Sr3HfCr2O9 (C2/m)

The starting structure is that of Sr3ZrTi2O9 (C2/m), with Ti replaced by Cr, and Zr replaced by Hf.

VASP relaxed the atoms and the lattice in PBE+U, with PBE PAW potentials (O, Cr_pv, Sr_sv, Hf_pv), a 520 eV cutoff, Gaussian smearing of 0.05 eV, U = 3.7 eV on Cr d and 4×4×2 k-points along the computed cell's own vectors. r2SCAN was run once at that geometry, with no U, from the same starting spins. Its potential for Cr has the 3p shell in the core. The spins are collinear and spin–orbit coupling is left out, so no moment has an orbital part. An atom's moment is the part within a sphere round it, so the atoms' moments needn't add up to the cell's. In a test, such moments on V to Ni lay typically 0.2 to 0.4 μB from measured ordered moments. In a test, a search of spin orders like the one below ended with antiparallel spins for three in four known antiferromagnets, and with parallel ones for seven in eight ferromagnets.

Computing times, on virtual CPUs of a shared Intel Xeon server
Method | k-points | Work | Runs | Total CPU time
PBE+U (VASP) | 4×4×2 | 1 cell of 30 atoms, relaxed | 8 | 21 h
r2SCAN (VASP) | 4×4×2 | 1 cell of 30 atoms, fixed geometry | 1 | 8.8 h
A total includes any relaxation, mostly from another method's geometry, and further runs for band edges, spin states, other properties or references, whose cells and meshes can differ.

The PBE+U formation energy is against the pure elements, each relaxed by the same method but with no U on Cr. It includes the fitted corrections of Wang et al. (2021) that the Materials Project uses: −0.687 eV for each O and −1.999 eV for each Cr. In a test on known compounds, such values lay typically 0.05 eV per atom from measured enthalpies, and over 0.18 in one case of ten. It doesn't show whether the crystal is stable against other compounds.

The crystal is monoclinic, C2/m (No. 12), with a = 7.887 Å, b = 7.944 Å, c = 12.526 Å, β = 108.2°. These and the sites are of the conventional cell, and the computed one has 30 atoms.

Element | Site | Position | Spin moment in PBE+U (μB) | Spin moment in r2SCAN (μB)
O | 4i | 0.6041, 0, 0.1595 | −0.02 | −0.01
O | 4i | 0.2769, 0, 0.4958 | 0.00 | 0.02
O | 4i | 0.0517, 0, 0.1598 | 0.02 | 0.02
O | 4i | 0.2647, 0, 0.0157 | −0.04 | −0.05
O | 4i | 0.0663, 0, 0.6508 | −0.03 | −0.03
O | 4i | 0.3957, 0, 0.3110 | −0.04 | −0.04
O | 4g | 0, 0.2448, 0 | 0.03 | 0.02
O | 8j | 0.1640, 0.2404, 0.3306 | −0.02 | −0.02
Cr | 2b | 0, 1/2, 0 | 2.09 | 1.99
Cr | 4i | 0.1658, 0, 0.3292 | 2.04 | 2.01
Cr | 2a | 0, 0, 0 | −2.07 | −1.94
Sr | 8j | 0.3282, 0.2509, 0.1557 | 0.00 | 0.00
Sr | 4h | 0, 0.2487, 1/2 | 0.00 | 0.00
Hf | 4i | 0.6656, 0, 0.3325 | −0.01 | 0.01

Property | Method and value
Net spin moment of the 30-atom cell | PBE+U gives 4.00 μB, r2SCAN gives 4.03 μB
Formation energy | PBE+U gives −2.999 eV/atom
Volume | PBE+U gives 12.42 Å³ per atom

In PBE+U the state given has antiparallel spins that don't cancel, and a gap at the computed k-points. Its spins started with sizes of 4 μB on Cr. The crystal was first relaxed from a start with parallel spins, and two other patterns of signs were then tried at that geometry. The lower lay 19 meV per atom of Cr below the first state, so it was relaxed in its turn and is the one given. The first had parallel spins, with a net moment of 8.00 μB for this cell. An order that wasn't tried may lie lower. The relaxation kept the symmetry of the atoms and their starting spins. Any distortions of under 0.02 Å were then averaged out.